Relaxed structures: Y6NbO12

In Y6NbO12, every Y atom was replaced by Yb or Lu. Each began in the structure of Y6NbO12, and the atoms and the lattice relaxed within its symmetry.

Y6NbO12 (R-3), relaxed in MS-PBEl (VASP):
{"group": "R-3", "cell": {"a": 9.833, "c": 9.365}, "sites": [["Nb", "3a", 0, 0, 0], ["O", "18f", 0.035, 0.8125, 0.4004], ["O", "18f", 0.0383, 0.8473, 0.8887], ["Y", "18f", 0.0479, 0.7886, 0.6492]]}

Y6NbO12 (R-3), relaxed in HISS (our DFT code):
{"group": "R-3", "cell": {"a": 9.742, "c": 9.264}, "sites": [["Nb", "3a", 0, 0, 0], ["O", "18f", 0.0362, 0.8128, 0.401], ["O", "18f", 0.04, 0.8486, 0.8896], ["Y", "18f", 0.0489, 0.7892, 0.6502]]}

Y6NbO12 (R-3), relaxed in HSE06 (our DFT code):
{"group": "R-3", "cell": {"a": 9.759, "c": 9.288}, "sites": [["Nb", "3a", 0, 0, 0], ["O", "18f", 0.0357, 0.8128, 0.4009], ["O", "18f", 0.0393, 0.848, 0.8892], ["Y", "18f", 0.0484, 0.7887, 0.6496]]}

Yb6NbO12 (R-3), relaxed in PBEsol (our DFT code) (doubtful: two programs disagree under PBEsol):
{"group": "R-3", "cell": {"a": 9.572, "c": 9.127}, "sites": [["Nb", "3a", 0, 0, 0], ["O", "18f", 0.0343, 0.8124, 0.3995], ["O", "18f", 0.0398, 0.8454, 0.8872], ["Yb", "18f", 0.0466, 0.7881, 0.6497]]}

Yb6NbO12 (R-3), relaxed in HSE06 (our DFT code):
{"group": "R-3", "cell": {"a": 9.584, "c": 9.243}, "sites": [["Nb", "3a", 0, 0, 0], ["O", "18f", 0.0353, 0.8122, 0.4], ["O", "18f", 0.0402, 0.846, 0.8895], ["Yb", "18f", 0.0477, 0.7905, 0.6524]]}

Lu6NbO12 (R-3), relaxed in PBEsol (our DFT code):
{"group": "R-3", "cell": {"a": 9.554, "c": 9.063}, "sites": [["Lu", "18f", 0.0458, 0.7866, 0.647], ["Nb", "3a", 0, 0, 0], ["O", "18f", 0.0338, 0.8132, 0.3986], ["O", "18f", 0.0376, 0.8433, 0.8863]]}

Lu6NbO12 (R-3), relaxed in MS-PBEl (VASP):
{"group": "R-3", "cell": {"a": 9.659, "c": 9.178}, "sites": [["Lu", "18f", 0.0465, 0.7865, 0.6475], ["Nb", "3a", 0, 0, 0], ["O", "18f", 0.0334, 0.8127, 0.3986], ["O", "18f", 0.0379, 0.8445, 0.8866]]}

Lu6NbO12 (R-3), relaxed in HISS (our DFT code):
{"group": "R-3", "cell": {"a": 9.602, "c": 9.099}, "sites": [["Lu", "18f", 0.0469, 0.7879, 0.6486], ["Nb", "3a", 0, 0, 0], ["O", "18f", 0.0345, 0.8127, 0.3992], ["O", "18f", 0.0378, 0.8453, 0.8877]]}

Lu6NbO12 (R-3), relaxed in HSE06 (our DFT code):
{"group": "R-3", "cell": {"a": 9.624, "c": 9.129}, "sites": [["Lu", "18f", 0.0468, 0.7876, 0.6484], ["Nb", "3a", 0, 0, 0], ["O", "18f", 0.0344, 0.813, 0.3992], ["O", "18f", 0.0375, 0.8448, 0.8874]]}

Yb6NbO12 (R-3), held on the lattice of Y6NbO12, relaxed in r2SCAN (our DFT code):
{"group": "R-3", "cell": {"a": 9.785, "c": 9.305}, "sites": [["Nb", "3a", 0, 0, 0], ["O", "18f", 0.0327, 0.8102, 0.3995], ["O", "18f", 0.0368, 0.8452, 0.8882], ["Yb", "18f", 0.0455, 0.7887, 0.6507]]}

Yb6NbO12 (R-3), held on the lattice of Y6NbO12, relaxed in PBEsol (our DFT code):
{"group": "R-3", "cell": {"a": 9.722, "c": 9.253}, "sites": [["Nb", "3a", 0, 0, 0], ["O", "18f", 0.0332, 0.8109, 0.3997], ["O", "18f", 0.037, 0.845, 0.8876], ["Yb", "18f", 0.0457, 0.7882, 0.6499]]}

Yb6NbO12 (R-3), held on the lattice of Y6NbO12, relaxed in HSE06 (our DFT code):
{"group": "R-3", "cell": {"a": 9.759, "c": 9.288}, "sites": [["Nb", "3a", 0, 0, 0], ["O", "18f", 0.0344, 0.8107, 0.3996], ["O", "18f", 0.0386, 0.8465, 0.8897], ["Yb", "18f", 0.0476, 0.7904, 0.6526]]}
